Relaxed structures: VW

Films of VW were cut with (001), (110) or (111) faces. Each has the bulk's composition, and bare surfaces. The in-plane lattice was held at the bulk's, and all atoms relaxed.

The (001) surface of VW (Fd-3m), 12.2 Å film, spin-polarized, relaxed in r2SCAN:
16
Lattice="4.352 0 0 0 4.352 0 0 0 23.7109" pbc="T T F"
V 0 0 6.514
W 2.176 2.176 6.614
V 2.176 0 7.982
W 0 2.176 8.004
V 2.176 2.176 9.53
W 0 0 9.563
W 2.176 0 11.098
V 0 2.176 11.095
V 0 0 12.616
W 2.176 2.176 12.612
W 0 2.176 14.148
V 2.176 0 14.181
W 0 0 15.707
V 2.176 2.176 15.728
W 2.176 0 17.097
V 0 2.176 17.197

The (001) surface of VW (Fd-3m), 12.2 Å film, spin-polarized, relaxed in PBEsol:
16
Lattice="4.3279 0 0 0 4.3279 0 0 0 23.7109" pbc="T T F"
V 0 0 6.599
W 2.164 2.164 6.641
V 2.164 0 7.994
W 0 2.164 8.023
V 2.164 2.164 9.545
W 0 0 9.574
W 2.164 0 11.103
V 0 2.164 11.108
V 0 0 12.603
W 2.164 2.164 12.608
W 0 2.164 14.137
V 2.164 0 14.166
W 0 0 15.687
V 2.164 2.164 15.717
W 2.164 0 17.07
V 0 2.164 17.112

The (110) surface of VW (Fd-3m), 8.7 Å film, relaxed in r2SCAN:
16
Lattice="4.352 0 0 0 6.1546 0 0 0 19.4918" pbc="T T F"
V 0 1.545 6.543
W 2.176 3.081 6.544
W 0 4.613 6.544
V 2.176 6.148 6.543
V 0 3.084 8.638
V 2.176 4.61 8.638
W 2.176 1.541 8.654
W 0 6.153 8.654
W 2.176 3.075 10.838
W 0 4.618 10.838
V 2.176 0.006 10.853
V 0 1.532 10.853
W 0 0.003 12.948
W 2.176 1.535 12.948
V 0 3.071 12.949
V 2.176 4.622 12.949

The (110) surface of VW (Fd-3m), 8.7 Å film, relaxed in PBEsol:
16
Lattice="4.3279 0 0 0 6.1205 0 0 0 19.4918" pbc="T T F"
V 0 1.537 6.566
W 2.164 3.064 6.561
W 0 4.587 6.561
V 2.164 6.114 6.566
V 0 3.065 8.643
V 2.164 4.585 8.643
W 2.164 1.531 8.663
W 0 6.119 8.663
V 2.164 0.005 10.849
V 0 1.525 10.849
W 2.164 3.059 10.829
W 0 4.591 10.829
W 0 0.004 12.931
W 2.164 1.526 12.931
V 0 3.054 12.925
V 2.164 4.597 12.925

The (111) surface of VW (Fd-3m), 14.1 Å film, relaxed in r2SCAN:
16
Lattice="4.352 0 0 -2.176 3.7689 0 0 0 26.2513" pbc="T T F"
V 0 2.513 6.743
W 0 0 7.466
W 2.176 1.256 8.209
V 0 2.513 9.126
V 0 0 9.992
W 2.176 1.256 10.909
W 0 2.513 11.798
V 0 0 12.696
V 2.176 1.256 13.556
W 0 2.513 14.454
W 0 0 15.342
V 2.176 1.256 16.26
V 0 2.513 17.125
W 0 0 18.042
W 2.176 1.256 18.785
V 0 2.513 19.508

The (111) surface of VW (Fd-3m), 14.1 Å film, relaxed in PBEsol:
16
Lattice="4.3279 0 0 -2.1639 3.748 0 0 0 26.2513" pbc="T T F"
V 0 2.499 6.776
W 0 0 7.49
W 2.164 1.249 8.238
V 0 2.499 9.155
V 0 0 10.013
W 2.164 1.249 10.922
W 0 2.499 11.803
V 0 0 12.698
V 2.164 1.249 13.554
W 0 2.499 14.448
W 0 0 15.329
V 2.164 1.249 16.239
V 0 2.499 17.096
W 0 0 18.013
W 2.164 1.249 18.762
V 0 2.499 19.475
